Y3ZrCo6Al2 (R3m)

Y3ZrCo6Al2 was modelled from Sc2Co3Al (R-3m) by replacing Sc by Zr, then replacing 75% of the Zr by Y in an ordered pattern.

Method
The geometry is from r2SCAN (500 eV cutoff) under symmetry constraints. Values from PBEsol and the machine-learned potential PET-OMat-S follow a separate relaxation.

Computing times, on virtual CPUs of a shared AMD EPYC server
Method | k-points | One run
r2SCAN | 7×7×7 | 2.3 min on 1 CPU
PBEsol | 7×7×7 | 81 s on 1 CPU
r2SCAN+rVV10 | 7×7×7 | 70 s on 1 CPU
PET-OMat-S | n/a | under 1 s on 1 CPU
One run is the wall time to compute the 12-atom cell from scratch, at fixed geometry with those k-points, plus any analysis of its bands, orbitals and charges, which differs between methods.

The properties listed below are for a state with no moment on Co. The density of states is a broadened average over interpolated bands, and can be 20% or more from the value at the Fermi level itself.

Structure
The crystal is trigonal (R3m). Its primitive cell in extended XYZ format, in Å:
12
Lattice="-5.2531 0 0 -2.6266 4.5493 0 2.6266 1.5164 -7.7316" pbc="T T T"
Al -2.627 1.516 -7.61
Al -5.253 3.033 -3.751
Y -2.627 1.516 -3.486
Y -2.627 1.516 -0.518
Y -2.627 4.549 -4.438
Zr -2.627 4.549 -7.416
Co 0 4.46 -5.818
Co -5.253 1.47 -1.861
Co -1.236 2.32 -5.818
Co -3.9 3.814 -1.861
Co 1.236 2.32 -5.818
Co -6.607 3.814 -1.861

Properties
Formation energy (eV/atom): r2SCAN gives −0.174, PBEsol gives −0.326, PET-OMat-S gives −0.328
Volume per atom (Å³): r2SCAN gives 15.40, PBEsol gives 15.01, PET-OMat-S gives 15.58
Bulk modulus (GPa): PBEsol gives 128, PET-OMat-S gives 118
Density of states within 0.4 eV of E_F (states/eV per atom): r2SCAN gives 0.95, PBEsol gives 1.07
Shear modulus (GPa): PBEsol gives 50, PET-OMat-S gives 46

It has no band gap in r2SCAN, and the states at the Fermi level are mainly Co d.

Stability
At 0 K, r2SCAN finds no imaginary vibration at the zone centre. Its r2SCAN energy of mixing from Zr2Co3Al and Y2Co3Al in the R-3m structure is +14 meV/atom.